Computed properties of Ti2CuAl5 (P4/mmm)

Ti2CuAl5 was derived from Mo2CuAl5 (P4/mmm) by replacing Mo by Ti.

Method
The geometry is from r2SCAN (our DFT code, 500 eV cutoff) under symmetry constraints. Single-point runs followed with the hybrid HSE06 (our DFT code) and PBEsol+SOC (VASP). Values from PBEsol (our DFT code) follow a separate relaxation.

Computing times, on virtual CPUs of a shared AMD EPYC server
Method | k-points | One run
r2SCAN (our DFT code) | 10×10×5 | 56 s on 1 CPU
PBEsol (our DFT code) | 10×10×5 | 33 s on 1 CPU
PBEsol+SOC (VASP) | 10×10×5 | not given
rSCAN (GPAW) | 10×10×5 | not given
mBEEF (VASP) | 10×10×5 | not given
HSE06 (our DFT code) | 8×8×4 | 48 s on 4 CPUs
One run is the wall time to compute the 8-atom cell from scratch, at fixed geometry with those k-points, plus any analysis of its bands, orbitals and charges, which differs between methods.

HSE06 tends to make a metal's bands too wide and its moments too large, so a GGA is often nearer to measurement. The density of states is a broadened average over interpolated bands, and can be 20% or more from the value at the Fermi level itself.

Properties
Property | Method and value
Formation energy (eV/atom) | r2SCAN gives −0.279, PBEsol gives −0.260
Volume per atom (Å³) | r2SCAN gives 15.39, PBEsol gives 15.28
Bulk modulus (GPa) | PBEsol gives 113
Density of states at E_F (states/eV per atom) | r2SCAN gives 0.87, HSE06 gives 0.64, PBEsol gives 0.95, PBEsol+SOC gives 0.95
Shear modulus (GPa) | PBEsol gives 70
Debye temperature from elasticity (K) | PBEsol gives 555
Highest phonon at Γ (cm⁻¹) | PBEsol gives 352

It has no band gap in r2SCAN, and the states at the Fermi level are mainly Ti d. It has none in HSE06 either. The force field EAM disagrees on the shear modulus, giving 30 GPa.

Stability
At 0 K, PBEsol finds no imaginary vibration at the zone centre, though the machine-learned potential PET-OMAD-S finds it unstable, with imaginary vibration in a supercell of 32 atoms (down to 52i cm⁻¹).

Structure
data_Ti2CuAl5
_symmetry_space_group_name_H-M 'P4/mmm'
_symmetry_Int_Tables_number 123
_cell_length_a 3.815
_cell_length_b 3.815
_cell_length_c 8.458
_cell_angle_alpha 90
_cell_angle_beta 90
_cell_angle_gamma 90
loop_
_atom_site_label
_atom_site_fract_x
_atom_site_fract_y
_atom_site_fract_z
Al1 0.5 0.5 0
Al2 0 0.5 0.257
Cu1 0 0 0.5
Ti1 0 0 0
Ti2 0.5 0.5 0.5